Relaxed structures from a DFT study of interstitial P in Dy2O3 (Ia-3)

They can include metastable forms and reference structures, such as a clean host or a free molecule. Learned potentials proposed many of the starting structures, and made any amorphous part.

A periodic cell (Dy64O96P, charge +3), relaxed in r2SCAN:
161
Lattice="-10.5989 -10.5989 0 -10.5989 0 -10.5989 0 -10.5989 -10.5989" pbc="T T T"
P -20.243 -20.244 -20.243
O -12.198 -12.087 -20.104
O -14.897 -14.446 -19.785
O -17.28 -16.933 -19.683
Dy -13.591 -15.913 -18.502
Dy -12.907 -10.655 -18.494
Dy -15.883 -13.239 -18.179
Dy -10.482 -7.893 -18.126
O -17.248 -14.84 -17.381
O -14.491 -11.628 -17.383
O -16.933 -19.683 -17.28
O -9.186 -9.588 -17.292
O -14.84 -17.381 -17.248
O -11.619 -12.085 -17.245
O -12.054 -9.2 -17.041
O -19.683 -17.28 -16.933
O -14.381 -14.51 -16.92
Dy -13.238 -18.179 -15.883
Dy -15.876 -15.877 -15.877
Dy -10.578 -15.881 -15.867
Dy -18.502 -13.591 -15.913
Dy -13.227 -12.906 -15.855
Dy -15.867 -10.579 -15.881
Dy -5.313 -10.593 -15.906
Dy -10.581 -10.587 -15.841
Dy -7.928 -8.285 -15.838
O -14.446 -19.785 -14.897
O -17.381 -17.248 -14.84
O -12.076 -14.513 -14.826
O -9.086 -11.95 -14.82
O -14.364 -9.214 -14.848
O -11.628 -17.383 -14.491
O -16.92 -14.382 -14.51
O -14.826 -12.076 -14.513
O -9.537 -9.084 -14.484
O -11.627 -6.791 -14.523
O -14.51 -16.92 -14.382
O -19.785 -14.897 -14.446
O -9.214 -14.848 -14.364
O -11.952 -11.635 -14.373
O -6.66 -9.539 -14.391
Dy -15.912 -18.502 -13.591
Dy -10.574 -13.226 -13.555
Dy -3.11 -10.562 -13.348
Dy -12.903 -5.303 -13.261
Dy -18.179 -15.883 -13.239
Dy -12.906 -15.854 -13.227
Dy -13.554 -10.574 -13.225
Dy -8.265 -10.581 -13.208
Dy -10.655 -18.493 -12.907
Dy -5.302 -13.261 -12.903
Dy -15.854 -13.228 -12.906
Dy -10.57 -7.921 -12.88
O -12.087 -20.103 -12.198
O -9.199 -17.042 -12.054
O -14.513 -14.826 -12.076
O -20.103 -12.198 -12.087
O -17.245 -11.619 -12.085
O -6.604 -11.625 -12.07
O -11.94 -9.516 -12.071
O -9.201 -6.3 -12.066
O -11.635 -14.373 -11.952
O -4.276 -9.065 -11.968
O -6.33 -6.761 -11.953
O -9.516 -12.071 -11.94
O -14.819 -9.086 -11.95
O -11.63 -3.668 -11.946
O -12.085 -17.245 -11.619
O -17.383 -14.491 -11.628
O -6.791 -14.523 -11.627
O -14.373 -11.953 -11.635
O -3.668 -11.946 -11.63
O -9.071 -9.197 -11.612
O -12.07 -6.604 -11.625
Dy -18.493 -12.907 -10.656
Dy -2.714 -8.247 -10.677
Dy -15.881 -15.867 -10.579
Dy -10.587 -15.841 -10.582
Dy -13.225 -13.555 -10.574
Dy -7.921 -12.88 -10.57
Dy -15.84 -10.582 -10.587
Dy -10.572 -10.572 -10.572
Dy -5.265 -10.6 -10.564
Dy -13.208 -8.265 -10.581
Dy -7.918 -7.583 -10.573
Dy -15.906 -5.313 -10.593
Dy -10.564 -5.265 -10.6
Dy -13.347 -3.111 -10.562
Dy -7.893 -18.126 -10.483
O -17.292 -9.186 -9.588
O -3.781 -6.647 -9.564
O -9.083 -14.485 -9.537
O -12.071 -11.94 -9.516
O -0.636 -9.419 -9.462
O -6.727 -9.21 -9.532
O -14.39 -6.66 -9.539
O -9.122 -3.778 -9.501
O -9.463 -0.637 -9.419
O -9.588 -17.293 -9.186
O -14.848 -14.365 -9.214
O -17.041 -12.054 -9.2
O -6.3 -12.066 -9.201
O -11.611 -9.072 -9.196
O -9.532 -6.727 -9.21
O -11.95 -14.82 -9.086
O -9.196 -11.612 -9.072
O -14.484 -9.538 -9.084
O -3.777 -9.501 -9.122
O -6.645 -6.318 -9.069
O -11.968 -4.276 -9.065
Dy -10.581 -13.209 -8.265
Dy -15.838 -7.929 -8.285
Dy -5.267 -7.919 -8.273
Dy -10.676 -2.715 -8.247
Dy -8.284 -15.838 -7.929
Dy -12.88 -10.571 -7.921
Dy -7.583 -10.573 -7.918
Dy -18.126 -10.482 -7.893
Dy -8.273 -5.267 -7.919
Dy -2.972 -5.265 -7.941
Dy -10.573 -7.919 -7.583
Dy -5.307 -2.632 -7.602
O -14.523 -11.628 -6.791
O -11.952 -6.33 -6.761
O -1.34 -6.342 -6.811
O -6.666 -4.222 -6.765
O -9.539 -14.391 -6.66
O -9.21 -9.533 -6.727
O -4.222 -6.766 -6.666
O -11.625 -12.07 -6.604
O -6.317 -9.07 -6.646
O -9.563 -3.781 -6.647
O -6.761 -11.953 -6.33
O -12.066 -9.201 -6.3
O -9.069 -6.646 -6.318
O -3.799 -3.9 -6.336
O -6.811 -1.34 -6.342
Dy -10.593 -15.906 -5.313
Dy -13.261 -12.904 -5.303
Dy -10.6 -10.564 -5.265
Dy -7.919 -8.273 -5.266
Dy -2.632 -7.602 -5.307
Dy -5.288 -5.288 -5.288
Dy -7.94 -2.972 -5.265
O -9.065 -11.968 -4.276
O -1.494 -3.94 -4.277
O -6.765 -6.666 -4.222
O -6.336 -3.799 -3.899
O -4.277 -1.494 -3.94
O -6.647 -9.563 -3.781
O -9.501 -9.122 -3.777
O -3.899 -6.337 -3.799
O -11.945 -11.63 -3.667
Dy -10.562 -13.348 -3.111
Dy -5.265 -7.941 -2.972
Dy -8.246 -10.677 -2.714
Dy -7.601 -5.307 -2.632
O -3.94 -4.277 -1.494
O -6.342 -6.811 -1.34
O -9.419 -9.463 -0.636
Dy -0.63 -0.63 -0.63

A periodic cell (Dy64O96P, charge +5), relaxed in r2SCAN:
161
Lattice="-10.5989 -10.5989 0 -10.5989 0 -10.5989 0 -10.5989 -10.5989" pbc="T T T"
O -12.068 -12.015 -20.081
O -14.843 -14.439 -19.822
O -17.289 -16.968 -19.723
O -10.917 -9.649 -19.431
Dy -13.597 -15.958 -18.549
Dy -13.045 -10.599 -18.548
P -10.091 -10.599 -18.548
Dy -15.888 -13.291 -18.223
Dy -10.631 -7.665 -18.135
O -10.916 -11.549 -17.665
O -9.217 -9.737 -17.62
O -17.249 -14.864 -17.415
O -16.899 -19.685 -17.259
O -14.84 -17.417 -17.276
O -14.363 -11.729 -17.346
O -19.708 -17.341 -16.955
O -12.068 -9.183 -17.015
O -14.403 -14.564 -16.943
Dy -13.216 -18.22 -15.905
Dy -15.883 -15.919 -15.913
Dy -18.506 -13.578 -15.902
Dy -21.173 -15.847 -15.839
Dy -7.827 -8.24 -15.848
Dy -13.427 -13.029 -15.731
Dy -10.695 -10.451 -15.595
O -17.389 -17.271 -14.861
O -12.088 -14.536 -14.851
O -9.162 -11.889 -14.885
O -14.364 -9.234 -14.876
O -14.369 -19.822 -14.829
O -9.488 -9.025 -14.562
O -11.633 -17.406 -14.512
O -16.906 -14.42 -14.531
O -14.894 -12.113 -14.5
O -12.03 -11.687 -14.497
O -11.624 -6.808 -14.535
O -14.513 -16.939 -14.411
O -19.782 -14.854 -14.397
O -9.219 -14.824 -14.4
O -6.642 -9.536 -14.41
Dy -15.881 -18.522 -13.604
Dy -10.578 -13.266 -13.588
Dy -2.995 -10.623 -13.266
Dy -18.174 -15.898 -13.249
Dy -12.902 -15.898 -13.249
Dy -13.594 -10.576 -13.232
Dy -8.234 -10.601 -13.222
Dy -12.898 -5.3 -13.249
Dy -10.578 -18.531 -12.91
Dy -15.881 -13.275 -12.894
Dy -5.29 -13.269 -12.908
Dy -10.565 -7.923 -12.893
O -11.924 -9.575 -12.159
O -9.219 -16.973 -12.098
O -14.513 -14.858 -12.087
O -17.241 -11.663 -12.088
O -6.632 -11.634 -12.092
O -9.183 -6.345 -12.1
O -12.031 -20.11 -12
O -11.633 -14.391 -11.986
O -9.512 -12.099 -11.994
O -14.81 -9.1 -11.994
O -4.295 -9.086 -11.998
O -6.307 -6.779 -11.966
O -11.623 -3.791 -11.962
O -20.087 -12.174 -11.935
O -6.779 -14.533 -11.651
O -14.369 -11.975 -11.668
O -9.057 -9.227 -11.665
O -12.058 -6.678 -11.661
O -12.088 -17.261 -11.646
O -17.389 -14.526 -11.636
O -3.765 -11.965 -11.622
Dy -2.829 -8.169 -10.767
Dy -15.818 -10.585 -10.658
Dy -10.574 -5.351 -10.658
Dy -7.957 -18.234 -10.606
Dy -15.883 -15.878 -10.585
Dy -10.583 -15.856 -10.622
Dy -13.216 -13.577 -10.592
Dy -18.426 -12.958 -10.649
Dy -7.928 -12.916 -10.596
Dy -10.564 -10.607 -10.597
Dy -5.304 -10.625 -10.613
Dy -13.207 -8.295 -10.606
Dy -7.907 -7.62 -10.596
Dy -13.277 -3.032 -10.616
O -9.071 -14.535 -9.553
O -12.057 -11.971 -9.551
O -17.319 -9.226 -9.596
O -14.39 -6.691 -9.579
O -3.804 -6.635 -9.555
O -6.724 -9.224 -9.54
O -9.109 -3.857 -9.542
O -9.625 -17.405 -9.236
O -14.839 -14.38 -9.222
O -16.899 -12.112 -9.239
O -6.291 -12.091 -9.228
O -3.764 -9.47 -9.152
O -11.613 -9.099 -9.249
O -9.513 -6.774 -9.239
O -11.947 -14.853 -9.107
O -9.189 -11.651 -9.111
O -14.502 -9.566 -9.116
O -6.65 -6.334 -9.083
O -11.985 -4.362 -9.14
O -9.218 -0.862 -8.879
Dy -10.631 -2.934 -8.363
Dy -10.572 -13.243 -8.277
Dy -15.841 -7.914 -8.333
Dy -5.289 -7.907 -8.275
Dy -8.257 -15.872 -7.969
Dy -17.79 -10.599 -7.95
Dy -12.874 -10.599 -7.949
Dy -7.585 -10.599 -7.949
Dy -8.257 -5.327 -7.929
Dy -2.998 -5.24 -7.949
Dy -10.572 -7.956 -7.621
Dy -5.242 -2.685 -7.566
O -14.502 -11.633 -6.782
O -9.189 -9.547 -6.788
O -11.946 -6.344 -6.791
O -1.386 -6.237 -6.759
O -6.691 -4.23 -6.775
O -9.513 -14.425 -6.66
O -6.291 -9.107 -6.67
O -4.244 -6.759 -6.675
O -9.625 -3.794 -6.663
O -11.613 -12.1 -6.649
O -6.724 -11.975 -6.358
O -12.057 -9.227 -6.347
O -9.071 -6.664 -6.345
O -3.791 -3.908 -6.32
O -6.721 -1.374 -6.303
Dy -13.208 -12.903 -5.293
Dy -10.564 -10.591 -5.302
Dy -5.304 -10.573 -5.285
Dy -7.928 -8.282 -5.302
Dy -2.679 -7.567 -5.283
Dy -10.583 -5.342 -5.276
Dy -5.309 -5.282 -5.282
Dy -7.957 -2.964 -5.293
Dy -15.818 -10.613 -5.241
O -9.057 -11.971 -4.234
O -6.779 -6.665 -4.247
O -1.459 -3.921 -4.238
O -9.512 -9.099 -3.905
O -6.357 -3.777 -3.927
O -4.212 -1.499 -3.905
O -6.632 -9.564 -3.806
O -3.917 -6.335 -3.802
O -11.924 -11.623 -3.739
Dy -10.565 -13.276 -3.005
Dy -5.29 -7.929 -2.99
Dy -8.234 -10.598 -2.676
Dy -7.607 -5.3 -2.65
O -3.917 -4.265 -1.498
O -6.358 -6.823 -1.373
O -9.162 -9.309 -1.014
Dy -10.696 -10.747 -0.304
Dy -5.309 -5.317 -0.018

A periodic cell (Dy64O96P, charge -2, atomic moments summing to 0.8 μB), relaxed in r2SCAN:
161
Lattice="-10.5989 -10.5989 0 -10.5989 0 -10.5989 0 -10.5989 -10.5989" pbc="T T T"
O -12.088 -11.987 -20.171
O -14.835 -14.426 -19.849
O -17.27 -16.934 -19.721
Dy -13.633 -15.878 -18.556
Dy -12.874 -10.609 -18.559
Dy -15.834 -13.303 -18.193
Dy -10.585 -7.953 -18.209
O -17.27 -14.833 -17.388
O -14.488 -11.638 -17.406
O -9.273 -9.575 -17.4
O -17.129 -19.671 -17.302
O -14.967 -17.171 -17.316
O -11.617 -12.106 -17.277
O -19.706 -17.27 -16.95
O -14.381 -14.474 -16.928
O -12.093 -9.236 -16.947
Dy -13.399 -18.288 -16.015
Dy -21.182 -15.901 -15.911
Dy -15.902 -15.858 -15.869
Dy -10.616 -15.916 -15.86
Dy -18.547 -13.558 -15.913
Dy -13.205 -12.905 -15.891
Dy -15.839 -10.625 -15.877
Dy -10.582 -10.602 -15.894
Dy -7.957 -8.28 -15.881
O -14.366 -9.242 -14.865
O -17.397 -17.247 -14.836
O -12.074 -14.514 -14.831
O -9.083 -11.968 -14.845
O -14.371 -19.786 -14.669
O -11.615 -17.375 -14.499
O -16.972 -14.358 -14.507
O -14.815 -12.109 -14.523
O -9.563 -9.117 -14.516
O -11.633 -6.821 -14.538
O -14.538 -16.924 -14.403
O -19.815 -14.876 -14.408
O -9.21 -14.84 -14.392
O -11.944 -11.65 -14.4
O -6.65 -9.511 -14.418
Dy -15.892 -18.543 -13.564
Dy -10.571 -13.228 -13.556
Dy -12.888 -15.918 -13.257
Dy -8.263 -10.584 -13.25
Dy -12.916 -5.325 -13.265
Dy -18.197 -15.896 -13.242
Dy -13.551 -10.615 -13.231
Dy -2.985 -10.607 -13.241
Dy -5.284 -13.255 -12.959
Dy -10.578 -18.534 -12.928
Dy -15.871 -13.264 -12.902
Dy -10.586 -7.96 -12.896
O -11.939 -20.147 -12.106
O -9.208 -16.941 -12.085
O -14.497 -14.86 -12.082
O -17.28 -11.69 -12.146
O -6.64 -11.658 -12.133
O -11.935 -9.567 -12.074
O -14.893 -9.15 -12.068
O -9.208 -6.345 -12.097
O -11.624 -14.396 -11.952
O -20.156 -12.114 -11.974
O -11.648 -3.822 -11.981
O -9.542 -12.05 -11.948
O -4.218 -9.081 -11.93
O -6.337 -6.784 -11.943
O -6.781 -14.561 -11.694
O -14.382 -11.989 -11.663
O -3.775 -12.005 -11.674
O -12.084 -6.664 -11.681
O -12.063 -17.27 -11.632
O -17.373 -14.534 -11.629
O -9.069 -9.202 -11.638
Dy -7.919 -12.943 -10.652
Dy -5.217 -10.612 -10.676
Dy -13.318 -8.287 -10.674
Dy -7.909 -18.217 -10.571
Dy -15.866 -15.881 -10.603
Dy -10.573 -15.874 -10.573
Dy -13.191 -13.538 -10.564
Dy -18.544 -12.918 -10.609
Dy -21.179 -10.608 -10.619
Dy -15.917 -10.613 -10.636
Dy -2.6 -8.287 -10.602
Dy -7.929 -7.612 -10.575
Dy -15.904 -5.341 -10.591
Dy -10.594 -5.298 -10.628
Dy -13.243 -3.015 -10.618
Dy -10.551 -10.486 -10.436
O -9.076 -14.53 -9.552
O -17.379 -9.253 -9.559
O -6.652 -9.216 -9.649
O -14.398 -6.69 -9.561
O -3.764 -6.668 -9.559
O -9.092 -3.928 -9.563
O -12.017 -11.918 -9.532
O -6.189 -12.193 -9.325
O -16.958 -12.12 -9.256
O -14.503 -9.661 -9.32
O -11.817 -8.906 -9.257
O -9.546 -6.738 -9.257
O -9.546 -17.404 -9.226
O -14.814 -14.405 -9.233
O -9.022 -11.726 -9.162
O -1.013 -9.117 -9.234
O -11.928 -14.802 -9.059
O -3.886 -9.577 -9.11
O -6.644 -6.342 -9.082
O -11.956 -4.263 -9.124
O -9.238 -1.06 -9.117
Dy -5.237 -7.937 -8.327
Dy -10.589 -2.67 -8.3
Dy -10.575 -13.136 -8.213
Dy -15.754 -8.089 -8.18
Dy -7.203 -10.691 -8.061
Dy -8.262 -15.902 -7.955
Dy -8.295 -5.303 -7.95
Dy -2.954 -5.286 -7.955
Dy -18.226 -10.602 -7.949
Dy -12.997 -10.435 -7.803
Dy -10.76 -7.77 -7.705
Dy -5.318 -2.668 -7.631
P -9.591 -10.135 -7.517
O -14.523 -11.825 -6.84
O -1.361 -6.353 -6.802
O -12.045 -6.246 -6.76
O -6.687 -4.281 -6.791
O -9.545 -14.395 -6.661
O -14.437 -9.144 -6.738
O -6.307 -9.12 -6.7
O -4.231 -6.824 -6.686
O -9.54 -3.813 -6.669
O -11.777 -12.178 -6.56
O -9.136 -6.724 -6.376
O -6.782 -1.362 -6.38
O -6.666 -12.018 -6.335
O -3.828 -4.015 -6.339
O -11.867 -9.108 -6.179
Dy -15.733 -10.43 -5.471
Dy -13.328 -12.991 -5.281
Dy -7.941 -8.318 -5.341
Dy -2.631 -7.619 -5.311
Dy -5.315 -5.341 -5.336
Dy -7.923 -2.971 -5.309
Dy -10.724 -10.677 -5.17
O -6.839 -6.726 -4.302
O -9.112 -11.999 -4.212
O -1.494 -3.979 -4.249
O -9.514 -9.122 -3.967
O -6.325 -3.842 -3.955
O -4.274 -1.448 -3.948
O -6.663 -9.581 -3.845
O -3.94 -6.37 -3.819
O -12.006 -11.737 -3.721
Dy -10.594 -13.3 -2.98
Dy -5.306 -7.978 -3.027
Dy -8.282 -10.615 -2.664
Dy -7.603 -5.325 -2.665
O -3.923 -4.268 -1.518
O -6.329 -6.824 -1.4
O -9.076 -9.24 -1.058

A periodic cell (Dy64O96P, atomic moments summing to 0.8 μB), relaxed in r2SCAN:
161
Lattice="-10.5989 -10.5989 0 -10.5989 0 -10.5989 0 -10.5989 -10.5989" pbc="T T T"
O -12.06 -11.996 -20.217
O -17.255 -16.944 -19.756
O -14.854 -14.404 -19.846
Dy -13.597 -15.895 -18.556
Dy -12.962 -10.646 -18.648
Dy -15.899 -13.249 -18.232
Dy -10.599 -7.949 -18.239
O -17.249 -14.837 -17.415
O -14.548 -11.66 -17.416
O -9.252 -9.555 -17.392
O -16.938 -19.7 -17.283
O -14.861 -17.394 -17.282
O -11.672 -12.113 -17.293
O -19.527 -17.215 -17.164
O -12.272 -9.282 -17.164
O -14.401 -14.527 -16.958
Dy -21.091 -15.902 -15.954
Dy -10.707 -10.593 -15.952
Dy -7.906 -8.226 -15.955
Dy -13.249 -18.204 -15.911
Dy -15.896 -15.891 -15.912
Dy -18.527 -13.591 -15.912
Dy -13.27 -12.907 -15.912
P -10.601 -7.947 -15.057
O -14.394 -19.827 -14.871
O -17.376 -17.262 -14.856
O -12.102 -14.521 -14.874
O -9.134 -11.97 -14.874
O -14.421 -9.235 -14.856
O -11.644 -17.39 -14.549
O -16.935 -14.405 -14.529
O -14.862 -12.092 -14.529
O -9.414 -9.217 -14.505
O -11.785 -6.681 -14.507
O -14.522 -16.942 -14.419
O -19.805 -14.856 -14.416
O -9.236 -14.847 -14.414
O -11.993 -11.641 -14.416
O -6.652 -9.56 -14.411
Dy -15.892 -18.553 -13.603
Dy -10.612 -13.241 -13.611
Dy -12.909 -15.893 -13.27
Dy -2.986 -10.603 -13.268
Dy -18.206 -15.906 -13.248
Dy -13.591 -10.591 -13.248
Dy -8.265 -10.646 -13.246
Dy -12.934 -5.252 -13.246
Dy -10.599 -18.548 -12.936
Dy -15.898 -13.248 -12.909
Dy -5.3 -13.249 -12.925
Dy -10.598 -7.95 -12.535
O -11.969 -20.152 -12.131
O -9.23 -16.944 -12.131
O -14.529 -14.857 -12.104
O -6.664 -11.662 -12.111
O -17.268 -11.64 -12.104
O -11.661 -14.391 -11.991
O -20.136 -12.107 -11.991
O -9.553 -12.103 -11.977
O -11.996 -9.595 -12.007
O -14.866 -9.098 -11.97
O -4.25 -9.108 -11.996
O -6.332 -6.8 -11.97
O -9.202 -6.304 -12.007
O -11.645 -3.796 -11.978
O -12.103 -17.268 -11.682
O -6.795 -14.529 -11.653
O -3.804 -11.968 -11.653
O -17.393 -14.528 -11.647
O -14.404 -11.969 -11.647
O -9.083 -9.25 -11.576
O -12.114 -6.649 -11.578
Dy -7.959 -18.213 -10.63
Dy -15.888 -15.893 -10.603
Dy -10.609 -15.903 -10.63
Dy -13.257 -13.595 -10.606
Dy -18.54 -12.902 -10.606
Dy -7.948 -12.911 -10.612
Dy -10.606 -10.658 -10.557
Dy -15.909 -10.604 -10.603
Dy -5.306 -10.592 -10.628
Dy -13.292 -8.312 -10.561
Dy -2.64 -8.284 -10.629
Dy -7.906 -7.586 -10.561
Dy -10.592 -5.241 -10.557
Dy -13.25 -2.988 -10.612
O -9.139 -14.502 -9.618
O -17.406 -9.228 -9.562
O -6.785 -9.226 -9.552
O -14.414 -6.672 -9.552
O -3.793 -6.67 -9.563
O -12.107 -11.987 -9.542
O -9.092 -3.912 -9.543
O -9.566 -17.395 -9.292
O -1.033 -9.102 -9.292
O -14.854 -14.406 -9.229
O -16.944 -12.091 -9.229
O -6.345 -12.094 -9.247
O -3.943 -9.553 -9.157
O -11.641 -9.11 -9.224
O -9.557 -6.789 -9.224
O -11.977 -14.865 -9.118
O -9.223 -11.667 -9.088
O -14.539 -9.555 -9.092
O -6.659 -6.343 -9.092
O -11.975 -4.231 -9.088
O -9.221 -1.033 -9.118
Dy -10.609 -13.269 -8.297
Dy -5.28 -7.956 -8.302
Dy -15.918 -7.942 -8.301
Dy -10.589 -2.629 -8.296
Dy -8.236 -15.852 -8.049
Dy -18.219 -10.594 -7.95
Dy -7.601 -10.602 -7.958
Dy -2.98 -5.304 -7.951
Dy -12.91 -10.606 -7.94
Dy -8.288 -5.292 -7.94
Dy -10.599 -7.949 -7.613
Dy -5.3 -2.65 -7.612
O -14.523 -11.65 -6.801
O -9.222 -9.555 -6.813
O -11.976 -6.344 -6.813
O -1.348 -6.343 -6.793
O -6.675 -4.248 -6.8
O -9.526 -14.384 -6.695
O -11.643 -12.099 -6.679
O -6.337 -9.103 -6.683
O -4.261 -6.797 -6.684
O -9.556 -3.8 -6.679
O -6.798 -11.97 -6.359
O -3.804 -3.932 -6.352
O -6.795 -1.367 -6.352
O -12.092 -9.229 -6.35
O -9.106 -6.669 -6.35
Dy -2.695 -7.673 -5.358
Dy -13.237 -12.92 -5.308
Dy -15.897 -10.601 -5.304
Dy -10.593 -10.604 -5.312
Dy -5.302 -10.606 -5.313
Dy -7.95 -8.293 -5.312
Dy -10.605 -5.295 -5.312
Dy -5.301 -5.297 -5.304
Dy -7.962 -2.978 -5.308
O -9.096 -11.976 -4.276
O -6.805 -6.671 -4.272
O -1.466 -3.928 -4.275
O -9.554 -9.107 -3.95
O -6.353 -3.795 -3.94
O -4.247 -1.505 -3.94
O -11.962 -11.65 -3.815
O -6.676 -9.555 -3.82
O -3.948 -6.339 -3.812
Dy -10.587 -13.256 -3.012
Dy -5.307 -7.944 -3.004
Dy -8.289 -10.604 -2.671
Dy -7.613 -5.296 -2.669
O -3.936 -4.237 -1.512
O -6.35 -6.791 -1.397
O -9.095 -9.229 -1.083
Dy -10.59 -10.594 -0.031
Dy -5.294 -5.307 -0.029

A periodic cell (Dy64O96P, charge +2, atomic moments summing to 0.6 μB), relaxed in r2SCAN:
161
Lattice="-10.5989 -10.5989 0 -10.5989 0 -10.5989 0 -10.5989 -10.5989" pbc="T T T"
O -12.016 -12 -20.117
O -14.849 -14.399 -19.827
O -17.265 -16.93 -19.709
Dy -13.615 -15.912 -18.537
Dy -12.919 -10.627 -18.527
P -9.882 -10.711 -18.371
Dy -15.925 -13.246 -18.217
O -9.051 -9.433 -17.888
O -17.288 -14.857 -17.388
O -14.566 -11.65 -17.393
O -16.856 -19.667 -17.251
O -14.847 -17.392 -17.275
O -11.838 -12.275 -17.177
O -19.738 -17.315 -16.972
O -12.011 -9.238 -16.957
O -14.454 -14.558 -16.946
Dy -13.25 -18.212 -15.9
Dy -21.19 -15.882 -15.885
Dy -15.922 -15.914 -15.909
Dy -18.551 -13.582 -15.897
Dy -7.906 -8.257 -15.893
Dy -13.363 -13.005 -15.838
Dy -10.77 -10.728 -15.724
O -17.433 -17.291 -14.862
O -9.149 -11.99 -14.858
O -14.389 -9.231 -14.88
O -14.392 -19.825 -14.833
O -12.112 -14.57 -14.826
O -9.566 -9.139 -14.643
O -11.664 -17.411 -14.522
O -16.944 -14.421 -14.525
O -14.912 -12.072 -14.505
O -11.64 -6.794 -14.541
O -14.555 -16.954 -14.405
O -19.825 -14.852 -14.395
O -9.22 -14.866 -14.397
O -6.678 -9.548 -14.416
O -12.018 -11.718 -14.327
Dy -15.901 -18.553 -13.578
Dy -10.6 -13.318 -13.556
Dy -18.211 -15.9 -13.253
Dy -13.612 -10.591 -13.251
Dy -8.284 -10.619 -13.263
Dy -2.998 -10.606 -13.251
Dy -12.898 -5.297 -13.255
Dy -12.94 -15.92 -13.238
Dy -10.593 -18.515 -12.92
Dy -15.904 -13.257 -12.915
Dy -5.296 -13.255 -12.906
Dy -10.586 -7.952 -12.943
O -11.993 -20.127 -12.136
O -9.217 -16.938 -12.102
O -14.549 -14.857 -12.094
O -17.268 -11.65 -12.098
O -6.664 -11.642 -12.114
O -11.957 -9.548 -12.134
O -9.222 -6.347 -12.11
O -11.668 -14.414 -11.964
O -9.55 -12.108 -11.985
O -14.821 -9.086 -11.996
O -4.275 -9.11 -11.974
O -6.35 -6.788 -11.976
O -11.641 -3.797 -11.966
O -20.149 -12.093 -11.915
O -14.387 -11.979 -11.668
O -9.094 -9.231 -11.697
O -12.058 -6.672 -11.664
O -12.096 -17.267 -11.643
O -17.431 -14.521 -11.633
O -6.787 -14.522 -11.648
O -3.785 -11.968 -11.625
Dy -10.708 -21.153 -10.738
Dy -15.829 -10.581 -10.682
Dy -7.943 -18.198 -10.607
Dy -10.596 -15.877 -10.617
Dy -13.25 -13.592 -10.598
Dy -18.503 -12.93 -10.635
Dy -7.95 -12.904 -10.603
Dy -10.596 -10.609 -10.619
Dy -5.308 -10.603 -10.589
Dy -13.208 -8.281 -10.618
Dy -2.698 -8.261 -10.618
Dy -7.95 -7.617 -10.607
Dy -10.581 -5.303 -10.633
Dy -5.308 -5.308 -10.595
Dy -13.259 -2.998 -10.61
O -9.099 -14.515 -9.556
O -12.093 -11.973 -9.565
O -17.274 -9.188 -9.623
O -6.802 -9.227 -9.56
O -14.381 -6.664 -9.576
O -3.823 -6.667 -9.558
O -9.151 -3.82 -9.499
O -9.56 -17.354 -9.25
O -16.872 -12.121 -9.265
O -1.082 -9.044 -9.29
O -14.855 -14.412 -9.229
O -6.356 -12.094 -9.234
O -11.626 -9.101 -9.245
O -9.549 -6.769 -9.239
O -11.972 -14.859 -9.104
O -9.234 -11.637 -9.118
O -14.507 -9.558 -9.121
O -3.922 -9.561 -9.093
O -6.682 -6.343 -9.108
O -11.996 -4.32 -9.11
O -9.109 -0.717 -9.039
Dy -10.598 -13.245 -8.295
Dy -5.312 -7.955 -8.286
Dy -15.832 -7.888 -8.337
Dy -10.758 -2.84 -8.191
Dy -8.29 -15.882 -7.959
Dy -17.718 -10.572 -7.981
Dy -12.894 -10.596 -7.957
Dy -7.624 -10.596 -7.953
Dy -3.012 -5.288 -7.96
Dy -8.29 -5.304 -7.943
Dy -0.108 -7.78 -7.689
Dy -10.599 -7.944 -7.615
Dy -5.251 -2.702 -7.582
O -14.524 -11.634 -6.798
O -9.235 -9.549 -6.796
O -11.973 -6.334 -6.791
O -1.402 -6.294 -6.789
O -6.674 -4.255 -6.793
O -9.553 -14.407 -6.669
O -11.635 -12.09 -6.669
O -6.359 -9.098 -6.675
O -4.253 -6.797 -6.675
O -9.568 -3.843 -6.644
O -6.82 -11.97 -6.35
O -12.094 -9.22 -6.351
O -9.1 -6.676 -6.353
O -3.793 -3.926 -6.338
O -6.727 -1.381 -6.317
Dy -13.22 -12.908 -5.298
Dy -10.594 -10.586 -5.296
Dy -5.32 -10.596 -5.312
Dy -7.951 -8.287 -5.303
Dy -2.654 -7.606 -5.297
Dy -10.601 -5.333 -5.271
Dy -5.3 -5.306 -5.294
Dy -7.954 -2.992 -5.302
Dy -5.243 -0.015 -5.235
O -6.787 -6.668 -4.26
O -9.098 -11.965 -4.228
O -1.479 -3.92 -4.247
O -9.549 -9.094 -3.921
O -6.343 -3.793 -3.931
O -4.229 -1.506 -3.915
O -11.961 -11.641 -3.789
O -6.67 -9.542 -3.792
O -3.912 -6.345 -3.815
Dy -10.592 -13.244 -2.984
Dy -5.297 -7.936 -3.004
Dy -8.282 -10.582 -2.654
Dy -7.595 -5.299 -2.653
O -3.915 -4.253 -1.497
O -6.337 -6.796 -1.378
O -9.127 -9.225 -1.035
Dy -5.301 -5.285 -0.014
